Relaxed structures: Sn5Ge9

In Sn5Ge9, one Sn atom in 10 (site 3 of 5) was replaced by Al, In or Sb. All runs used one cell of 28 atoms, in which the atoms and the lattice relaxed.

Sn5Ge9 (Imm2), relaxed in HSE06 (our DFT code):
{"group": "Imm2", "cell": {"a": 4.237, "b": 4.245, "c": 42.185}, "sites": [["Ge", "2a", 0, 0, 0.2863], ["Ge", "2a", 0, 0, 0.5736], ["Ge", "2a", 0, 0, 0.8511], ["Ge", "2a", 0, 0, 0.9994], ["Ge", "2b", 0, 0.5, 0.1799], ["Ge", "2b", 0, 0.5, 0.3187], ["Ge", "2b", 0, 0.5, 0.467], ["Ge", "2b", 0, 0.5, 0.6059], ["Ge", "2b", 0, 0.5, 0.7539], ["Sn", "2a", 0, 0, 0.143], ["Sn", "2a", 0, 0, 0.4301], ["Sn", "2a", 0, 0, 0.7168], ["Sn", "2b", 0, 0.5, 0.0364], ["Sn", "2b", 0, 0.5, 0.888]]}

Sn5Ge9 (Imm2), relaxed in rev-vdW-DF2 (CP2K):
{"group": "Imm2", "cell": {"a": 4.305, "b": 4.321, "c": 42.911}, "sites": [["Ge", "2a", 0, 0, 0.2863], ["Ge", "2a", 0, 0, 0.5737], ["Ge", "2a", 0, 0, 0.8508], ["Ge", "2a", 0, 0, 0.9995], ["Ge", "2b", 0, 0.5, 0.1799], ["Ge", "2b", 0, 0.5, 0.3185], ["Ge", "2b", 0, 0.5, 0.467], ["Ge", "2b", 0, 0.5, 0.6058], ["Ge", "2b", 0, 0.5, 0.754], ["Sn", "2a", 0, 0, 0.1431], ["Sn", "2a", 0, 0, 0.43], ["Sn", "2a", 0, 0, 0.717], ["Sn", "2b", 0, 0.5, 0.0364], ["Sn", "2b", 0, 0.5, 0.8878]]}

Al substituting for Sn (site 3 of 5) in Sn5Ge9 (Imm2), 1 in 10, relaxed in r2SCAN (our DFT code):
28
Lattice="4.2187 -4.1978 0 -4.2186 -4.1977 0 2.1093 2.0988 -21.0845" pbc="T T T"
Sn 0.001 -2.104 -19.516
Sn 4.218 -2.094 -19.516
Ge 0 -4.198 -17.912
Ge 0 0 -17.929
Ge 2.118 -4.198 -16.567
Ge 2.101 0 -16.567
Sn -2.109 -2.099 -14.96
Sn 2.109 -2.099 -14.96
Ge 0 -2.194 -13.402
Ge 4.219 -2.003 -13.402
Al 0 -4.198 -11.933
Sn 0 0 -11.946
Ge -2.024 -4.198 -10.464
Ge 2.024 -4.198 -10.464
Ge -2.109 -2.099 -9.101
Ge 2.109 -2.099 -9.1
Ge 0 -6.304 -7.718
Ge 0 -2.091 -7.718
Ge 0 -4.198 -6.355
Ge 0 0 -6.339
Sn -2.105 -4.199 -4.776
Sn 2.105 -4.197 -4.776
Sn -2.109 -2.099 -2.953
Sn 2.109 -2.099 -2.949
Ge 0.002 -6.298 -1.383
Ge -0.002 -2.098 -1.383
Ge 0 -4.198 -0.006
Ge 0 0 -0.004

Al substituting for Sn (site 3 of 5) in Sn5Ge9 (Imm2), 1 in 10, relaxed in PBEsol (our DFT code):
28
Lattice="4.2123 -4.1894 0 -4.2121 -4.1892 0 2.106 2.0946 -21.0449" pbc="T T T"
Sn 0.001 -2.101 -19.479
Sn 4.211 -2.089 -19.479
Ge 0 -4.189 -17.875
Ge 0 0 -17.895
Ge 2.115 -4.19 -16.536
Ge 2.097 0 -16.536
Sn -2.106 -2.095 -14.932
Sn 2.106 -2.095 -14.932
Ge 0 -2.191 -13.376
Ge 4.212 -1.998 -13.376
Al 0 -4.189 -11.907
Sn 0 0 -11.923
Ge -2.022 -4.189 -10.444
Ge 2.022 -4.189 -10.444
Ge -2.106 -2.095 -9.084
Ge 2.106 -2.095 -9.083
Ge 0 -6.292 -7.706
Ge 0 -2.087 -7.706
Ge 0 -4.189 -6.347
Ge 0 0 -6.328
Sn -2.1 -4.191 -4.769
Sn 2.101 -4.188 -4.769
Sn -2.106 -2.095 -2.948
Sn 2.106 -2.095 -2.943
Ge 0.002 -6.285 -1.379
Ge -0.002 -2.093 -1.379
Ge 0 -4.189 -0.006
Ge 0 0 -0.004

Al substituting for Sn (site 3 of 5) in Sn5Ge9 (Imm2), 1 in 10, relaxed in HSE06 (our DFT code):
28
Lattice="4.221 -4.2003 0 -4.2209 -4.2002 0 2.1105 2.1001 -21.0942" pbc="T T T"
Sn 0.001 -2.104 -19.53
Sn 4.22 -2.096 -19.53
Ge 0 -4.2 -17.927
Ge 0 0 -17.942
Ge 2.118 -4.2 -16.578
Ge 2.103 0 -16.578
Sn -2.11 -2.1 -14.971
Sn 2.11 -2.1 -14.971
Ge 0 -2.192 -13.414
Ge 4.221 -2.008 -13.414
Sn 0 0 -11.953
Al 0 -4.2 -11.941
Ge -2.028 -4.2 -10.467
Ge 2.028 -4.2 -10.467
Ge -2.11 -2.1 -9.1
Ge 2.11 -2.1 -9.1
Ge 0 -6.307 -7.714
Ge 0 -2.093 -7.714
Ge 0 -4.2 -6.346
Ge 0 0 -6.331
Sn -2.106 -4.201 -4.77
Sn 2.106 -4.199 -4.77
Sn -2.11 -2.1 -2.955
Sn 2.11 -2.1 -2.952
Ge 0.001 -6.301 -1.388
Ge -0.001 -2.099 -1.388
Ge 0 -4.2 -0.008
Ge 0 0 -0.006

Al substituting for Sn (site 3 of 5) in Sn5Ge9 (Imm2), 1 in 10, relaxed in rev-vdW-DF2 (CP2K):
28
Lattice="4.2915 -4.2672 0 -4.2915 -4.2672 0 2.1458 2.1336 -21.4239" pbc="T T T"
Ge -2.146 -2.134 -21.419
Sn 0.001 -2.142 -19.824
Sn 4.29 -2.125 -19.824
Ge 0 -4.267 -18.187
Ge 0 0 -18.218
Ge 2.16 -4.268 -16.822
Ge 2.131 0.001 -16.822
Sn -2.146 -2.134 -15.19
Sn 2.146 -2.134 -15.191
Ge 0 -2.245 -13.604
Ge 4.291 -2.022 -13.604
Al 0 -4.267 -12.12
Sn 0 0 -12.138
Ge -2.048 -4.267 -10.647
Ge 2.048 -4.267 -10.647
Ge -2.146 -2.134 -9.259
Ge 2.146 -2.134 -9.258
Ge 0.001 -6.414 -7.856
Ge -0.001 -2.12 -7.856
Ge 0 -4.267 -6.473
Ge 0 0 -6.443
Sn -2.137 -4.269 -4.859
Sn 2.137 -4.265 -4.859
Sn -2.146 -2.134 -3.006
Sn 2.146 -2.134 -2.999
Ge 0.003 -6.403 -1.405
Ge -0.003 -2.131 -1.405
Ge 0 -4.267 0

In substituting for Sn (site 3 of 5) in Sn5Ge9 (Imm2), 1 in 10, relaxed in r2SCAN (our DFT code):
28
Lattice="4.2366 -4.2193 0 -4.2365 -4.2193 0 2.1183 2.1096 -21.1929" pbc="T T T"
Sn -0.001 -2.106 -19.65
Sn 4.237 -2.114 -19.65
Ge 0 -4.219 -18.071
Ge 0 0 -18.055
Ge 2.109 -4.219 -16.713
Ge 2.128 0 -16.713
Sn -2.118 -2.11 -15.112
Sn 2.118 -2.11 -15.112
Ge 0 -2.123 -13.564
Ge 4.237 -2.096 -13.564
In 0 -4.219 -11.998
Sn 0 0 -12.002
Ge -2.103 -4.219 -10.426
Ge 2.103 -4.219 -10.426
Ge -2.118 -2.11 -9.071
Ge 2.118 -2.11 -9.071
Ge 0 -6.319 -7.691
Ge 0 -2.12 -7.691
Ge 0 -4.219 -6.317
Ge 0 0 -6.335
Sn -2.123 -4.218 -4.762
Sn 2.123 -4.22 -4.762
Sn -2.118 -2.11 -2.955
Sn 2.118 -2.11 -2.958
Ge -0.002 -6.327 -1.395
Ge 0.002 -2.111 -1.395
Ge 0 -4.219 -0.022
Ge 0 0 -0.025

In substituting for Sn (site 3 of 5) in Sn5Ge9 (Imm2), 1 in 10, relaxed in PBEsol (our DFT code):
28
Lattice="4.2297 -4.2101 0 -4.2297 -4.2102 0 2.1149 2.1051 -21.1496" pbc="T T T"
Sn -0.001 -2.101 -19.609
Sn 4.231 -2.109 -19.609
Ge 0 -4.21 -18.032
Ge 0 0 -18.015
Ge 2.106 -4.21 -16.678
Ge 2.124 0 -16.678
Sn -2.115 -2.105 -15.081
Sn 2.115 -2.105 -15.08
Ge 0 -2.122 -13.533
Ge 4.23 -2.088 -13.533
In 0 -4.21 -11.97
Sn 0 0 -11.975
Ge -2.098 -4.21 -10.406
Ge 2.098 -4.21 -10.406
Ge -2.115 -2.105 -9.053
Ge 2.115 -2.105 -9.054
Ge 0 -6.305 -7.679
Ge 0 -2.115 -7.679
Ge 0 -4.21 -6.307
Ge 0 0 -6.327
Sn -2.121 -4.209 -4.756
Sn 2.121 -4.211 -4.756
Sn 2.115 -2.105 -2.952
Sn -2.115 -2.105 -2.948
Ge -0.002 -6.313 -1.392
Ge 0.002 -2.107 -1.392
Ge 0 -4.21 -0.021
Ge 0 0 -0.025

In substituting for Sn (site 3 of 5) in Sn5Ge9 (Imm2), 1 in 10, relaxed in HSE06 (our DFT code):
28
Lattice="4.2374 -4.222 0 -4.2374 -4.222 0 2.1187 2.111 -21.1979" pbc="T T T"
Sn -0.001 -2.107 -19.659
Sn 4.238 -2.115 -19.659
Ge 0 -4.222 -18.081
Ge 0 0 -18.065
Ge 2.109 -4.222 -16.72
Ge 2.128 0 -16.72
Sn -2.119 -2.111 -15.119
Sn 2.119 -2.111 -15.119
Ge 0 -2.122 -13.571
Ge 4.238 -2.1 -13.571
In 0 -4.222 -12.005
Sn 0 0 -12.006
Ge -2.105 -4.222 -10.427
Ge 2.105 -4.222 -10.427
Ge -2.119 -2.111 -9.069
Ge 2.119 -2.111 -9.069
Ge 0 -6.323 -7.685
Ge 0 -2.121 -7.685
Ge 0 -4.222 -6.308
Ge 0 0 -6.327
Sn -2.124 -4.221 -4.755
Sn 2.124 -4.223 -4.755
Sn -2.119 -2.111 -2.958
Sn 2.119 -2.111 -2.961
Ge -0.002 -6.332 -1.4
Ge 0.002 -2.113 -1.4
Ge 0 -4.222 -0.025
Ge 0 0 -0.027

In substituting for Sn (site 3 of 5) in Sn5Ge9 (Imm2), 1 in 10, relaxed in rev-vdW-DF2 (CP2K):
28
Lattice="4.3103 -4.2894 0 -4.3103 -4.2894 0 2.1551 2.1447 -21.5664" pbc="T T T"
Sn -0.001 -2.141 -19.996
Sn 4.311 -2.148 -19.996
Ge 0 -4.289 -18.391
Ge 0 0 -18.376
Ge 2.146 -4.289 -17.007
Ge 2.164 0 -17.007
Sn -2.155 -2.145 -15.381
Sn 2.155 -2.145 -15.38
Ge 0 -2.164 -13.801
Ge 4.31 -2.126 -13.801
In 0 -4.289 -12.21
Sn 0 0 -12.209
Ge -2.132 -4.289 -10.613
Ge 2.132 -4.29 -10.613
Ge -2.155 -2.145 -9.23
Ge 2.155 -2.145 -9.23
Ge 0 -6.425 -7.829
Ge 0 -2.154 -7.829
Ge 0 -4.289 -6.429
Ge 0 0 -6.447
Sn -2.16 -4.288 -4.846
Sn 2.16 -4.291 -4.846
Sn -2.155 -2.145 -3.008
Sn 2.155 -2.145 -3.012
Ge -0.002 -6.432 -1.42
Ge 0.002 -2.147 -1.42
Ge 0 -4.289 -0.017
Ge 0 0 -0.021

Sb substituting for Sn (site 3 of 5) in Sn5Ge9 (Imm2), 1 in 10, relaxed in r2SCAN (our DFT code):
28
Lattice="4.2647 -4.2616 0 -4.2648 -4.2617 0 2.1324 2.1309 -21.0635" pbc="T T T"
Sn 0.001 -2.136 -19.538
Sn 4.264 -2.125 -19.538
Ge 0 -4.262 -17.964
Ge 0 0 -17.983
Ge 2.145 -4.262 -16.629
Ge 2.12 0 -16.629
Sn -2.132 -2.131 -15.066
Sn 2.132 -2.131 -15.066
Ge 4.265 -2.154 -13.505
Ge 0 -2.107 -13.505
Sb 0 -4.262 -11.914
Sn 0 0 -11.909
Ge -2.156 -4.262 -10.312
Ge 2.156 -4.262 -10.312
Ge -2.132 -2.131 -8.975
Ge 2.132 -2.131 -8.975
Ge 0 -6.406 -7.627
Ge 0 -2.117 -7.627
Ge 0 -4.262 -6.291
Ge 0 0 -6.268
Sn -2.126 -4.263 -4.724
Sn 2.126 -4.261 -4.724
Sn -2.132 -2.131 -2.948
Sn 2.132 -2.131 -2.945
Ge 0.001 -6.394 -1.391
Ge -0.001 -2.129 -1.391
Ge 0 -4.262 -0.037
Ge 0 0 -0.034

Sb substituting for Sn (site 3 of 5) in Sn5Ge9 (Imm2), 1 in 10, relaxed in PBEsol (our DFT code):
28
Lattice="4.2575 -4.2529 0 -4.2576 -4.253 0 2.1288 2.1265 -20.9988" pbc="T T T"
Sn 0.001 -2.135 -19.479
Sn 4.256 -2.118 -19.479
Ge 0 -4.253 -17.903
Ge 0 0 -17.93
Ge 2.144 -4.253 -16.578
Ge 2.113 0 -16.578
Sn -2.129 -2.126 -15.017
Sn 2.129 -2.126 -15.017
Ge 0 -2.104 -13.461
Ge 4.257 -2.149 -13.461
Sb 0 -4.253 -11.872
Sn 0 0 -11.869
Ge -2.153 -4.253 -10.276
Ge 2.153 -4.253 -10.276
Ge -2.129 -2.126 -8.946
Ge 2.129 -2.126 -8.945
Ge 0 -6.396 -7.605
Ge -0.001 -2.109 -7.605
Ge 0 -4.253 -6.281
Ge 0 0 -6.249
Sn -2.119 -4.255 -4.714
Sn 2.119 -4.251 -4.714
Sn -2.129 -2.126 -2.942
Sn 2.129 -2.126 -2.937
Ge 0.002 -6.382 -1.388
Ge -0.002 -2.124 -1.388
Ge 0 -4.253 -0.04
Ge 0 0 -0.035

Sb substituting for Sn (site 3 of 5) in Sn5Ge9 (Imm2), 1 in 10, relaxed in HSE06 (our DFT code):
28
Lattice="4.2665 -4.2618 0 -4.2665 -4.2618 0 2.1332 2.1309 -21.0723" pbc="T T T"
Sn 0 -2.136 -19.547
Sn 4.266 -2.126 -19.547
Ge 0 -4.262 -17.973
Ge 0 0 -17.991
Ge 2.146 -4.262 -16.633
Ge 2.121 0 -16.633
Sn -2.133 -2.131 -15.07
Sn 2.133 -2.131 -15.07
Ge 4.266 -2.153 -13.51
Ge 0 -2.109 -13.51
Sb 0 -4.262 -11.921
Sn 0 0 -11.918
Ge -2.156 -4.262 -10.325
Ge 2.156 -4.262 -10.325
Ge -2.133 -2.131 -8.981
Ge 2.133 -2.131 -8.981
Ge 0 -6.407 -7.628
Ge 0 -2.117 -7.628
Ge 0 -4.262 -6.286
Ge 0 0 -6.264
Sn -2.127 -4.263 -4.721
Sn 2.127 -4.261 -4.721
Sn -2.133 -2.131 -2.95
Sn 2.133 -2.131 -2.948
Ge 0.001 -6.394 -1.395
Ge -0.001 -2.13 -1.395
Ge 0 -4.262 -0.036
Ge 0 0 -0.034

Sb substituting for Sn (site 3 of 5) in Sn5Ge9 (Imm2), 1 in 10, relaxed in rev-vdW-DF2 (CP2K):
28
Lattice="4.3365 -4.3339 0 -4.3366 -4.3341 0 2.1683 2.167 -21.4434" pbc="T T T"
Sn 0.001 -2.175 -19.895
Sn 4.335 -2.159 -19.895
Ge 0 -4.334 -18.292
Ge 0 0 -18.319
Ge 2.184 -4.334 -16.934
Ge 2.153 0 -16.934
Sn -2.168 -2.167 -15.345
Sn 2.168 -2.167 -15.345
Ge 4.336 -2.195 -13.758
Ge 0 -2.138 -13.758
Sb 0 -4.334 -12.134
Sn 0 0 -12.123
Ge -2.192 -4.334 -10.495
Ge 2.192 -4.334 -10.495
Ge -2.168 -2.167 -9.13
Ge 2.168 -2.167 -9.129
Ge 0 -6.518 -7.756
Ge -0.001 -2.15 -7.756
Ge 0 -4.334 -6.397
Ge 0 0 -6.367
Sn -2.159 -4.336 -4.799
Sn 2.159 -4.332 -4.799
Sn -2.168 -2.167 -3.005
Sn 2.168 -2.167 -2.999
Ge 0.002 -6.503 -1.418
Ge -0.003 -2.165 -1.418
Ge 0 -4.334 -0.038
Ge 0 0 -0.033
